NiAg (Pmma)

This crystal was modelled from Ag (P63/mmc) by making a 1 + 1 superlattice of Ag and Au (11-20) planes, then replacing Au by Ni.

We optimised the atoms and lattice with plane-wave r2SCAN in VASP, keeping the symmetry. We then ran the hybrid HSE06 (our DFT code) on the result. For comparison we relaxed it with PBEsol (VASP) and the machine-learned potential MACE-MPA-0.

Computing times, on virtual CPUs of a shared AMD EPYC server
Method | k-points | One run
r2SCAN (VASP) | 12×7×7 | not given
PBEsol (VASP) | 12×7×7 | not given
r2SCAN+SOC (VASP) | 12×7×7 | not given
rSCAN (GPAW) | 12×7×7 | not given
HSE06 (our DFT code) | 10×6×6 | 54 s on 4 CPUs
HISS (our DFT code) | 10×6×6 | 93 s on 4 CPUs
MACE-MPA-0 | n/a | under 1 s on 1 CPU
One run is the wall time to compute the 4-atom cell from scratch, at fixed geometry with those k-points, plus any analysis of its bands, orbitals and charges, which differs between methods.

r2SCAN tends to overstate a metal's moments. Optical values are for the mean permittivity over polarisations, from direct transitions, broadened by 0.1 eV or more, and lack excitons, local fields and phonons. They have a k-mesh of their own (28×16×16), which can leave them a few per cent off. Free electrons have Gaussian fillings of 0.2 eV here, and an assumed damping of 0.1 eV. In tests on known metals, the reflectance of orange or red light was typically 5 points off, but up to 30 in coloured ones such as copper and gold. In tests on known crystals, the index and extinction at 193 nm were typically 0.1 off, and at times 0.6. HSE06 tends to make a metal's bands too wide and its moments too large, so a GGA is often nearer to measurement. The density of states is a broadened average over interpolated bands, and can be 20% or more from the value at the Fermi level itself. The spins were started parallel, and another order may lie lower.

Formation energy (eV/atom): r2SCAN gives 0.320, PBEsol gives 0.272, MACE-MPA-0 gives 0.277
Spin moment per atom (μB): r2SCAN gives 0.26, HSE06 gives 0.46, PBEsol gives 0.13
Volume per atom (Å³): r2SCAN gives 13.92, PBEsol gives 13.49, MACE-MPA-0 gives 14.46
Reflectance at 589 nm (%): r2SCAN gives 57.8, PBEsol gives 54.9
Refractive index at 589 nm: r2SCAN gives 2.18, PBEsol gives 2.51
Extinction coefficient at 193 nm: r2SCAN gives 1.34, PBEsol gives 1.31
Bulk modulus (GPa): PBEsol gives 157, MACE-MPA-0 gives 114
Density of states at E_F (states/eV per atom): r2SCAN gives 0.95, HSE06 gives 0.29, PBEsol gives 1.40

It has no band gap in r2SCAN, and the states at the Fermi level are mainly Ni d. It has none in HSE06 or HISS either.

At 0 K, PBEsol finds no imaginary vibration at the zone centre, though MACE-MPA-0 finds a vibration that is very soft or unstable. In r2SCAN it is unstable against its elements.

The crystal is orthorhombic (Pmma). Its primitive cell in fractional coordinates:
a, b, c = 2.71, 4.384, 4.688 Å; α, β, γ = 90°, 90°, 90°
Ni 0 0.75 0.6503
Ni 0 0.25 0.3497
Ag 0.5 0.75 0.1722
Ag 0.5 0.25 0.8278